Relaxed structures: LiSbS2

The crystal structure of LiSbS2 at 4 GPa was changed from Pmmm to P4/mmm or I41/amd. The composition was held, and the atoms and the lattice relaxed at 4 GPa within each structure's symmetry.

LiSbS2 (P4/mmm), at 4 GPa, relaxed in PBEsol (VASP):
{"group": "P4/mmm", "cell": {"a": 3.781, "c": 5.161}, "sites": [["Li", "1d", 0.5, 0.5, 0.5], ["S", "1b", 0, 0, 0.5], ["S", "1c", 0.5, 0.5, 0], ["Sb", "1a", 0, 0, 0]]}

LiSbS2 (I41/amd), at 4 GPa, relaxed in PBEsol (VASP):
{"group": "I4_1/amd", "origin": 2, "cell": {"a": 5.283, "c": 10.587}, "sites": [["Li", "4b", 0, 0.25, 0.375], ["S", "8e", 0, 0.25, 0.1293], ["Sb", "4a", 0, 0.25, 0.875]]}
